Relaxed structures: SiF4

Hydrostatic pressure was applied to SiF4. The atoms and the lattice relaxed at each pressure.

SiF4 (I-43m), relaxed in LDA (SIESTA):
{"group": "I-43m", "cell": {"a": 4.96}, "sites": [["F", "8c", 0.1835, 0.1835, 0.1835], ["Si", "2a", 0, 0, 0]]}

SiF4 (I-43m), at 2 GPa, relaxed in LDA (SIESTA):
{"group": "I-43m", "cell": {"a": 4.873}, "sites": [["F", "8c", 0.1865, 0.1865, 0.1865], ["Si", "2a", 0, 0, 0]]}

SiF4 (I-43m), at 4 GPa, relaxed in LDA (SIESTA):
{"group": "I-43m", "cell": {"a": 4.806}, "sites": [["F", "8c", 0.1888, 0.1888, 0.1888], ["Si", "2a", 0, 0, 0]]}

SiF4 (I-43m), at 6 GPa, relaxed in LDA (SIESTA):
{"group": "I-43m", "cell": {"a": 4.753}, "sites": [["F", "8c", 0.1906, 0.1906, 0.1906], ["Si", "2a", 0, 0, 0]]}
